Monoclinic GaNbO4 from first principles

This crystal was derived from AlNbS4 (P2/m; itself made from PtSe2 by substitution) by replacing Al by Ga, then replacing S by O.

Method
Structure relaxed by PBE+D3(BJ) in the program VASP.

Computing times, on virtual CPUs of a shared server
Method | k-points | One run
PBE+D3(BJ) (VASP) | 5×8×5 | 76 s on 1 CPU
One run is the wall time to compute the 6-atom cell from scratch, at fixed geometry with those k-points, plus any analysis of its bands, orbitals and charges, which differs between methods.

A machine-learned potential finds that this structure, once disturbed, distorts and gains at least 137 meV per atom.

Structure
The crystal is monoclinic (P2/m). Its primitive cell in POSCAR format:
GaNbO4
1.0
0 4.6077 0.05
-3.0324 0 0
0 0.1983 5.3715
Ga O Nb
1 4 1
Direct
0 0.5 0.5
0.2269 0.5 0.8458
0.8018 0 0.6756
0.1982 0 0.3244
0.7731 0.5 0.1542
0 0 0

Nb has 6 O at 2.00 to 2.01 Å; Ga has 6 O at 1.99 to 2.18 Å.

Properties
Property | PBE+D3(BJ)
Band gap (eV) | 2.44
Formation energy (eV/atom) | −2.103
Volume per atom (Å³) | 12.50
Harmonic-mean electron mass (m_e) | 0.583
Harmonic-mean hole mass (m_e) | 1.32

In PBE+D3(BJ) the gap is indirect; the valence edge is mainly O p; the conduction edge is mainly Nb d and Ga s.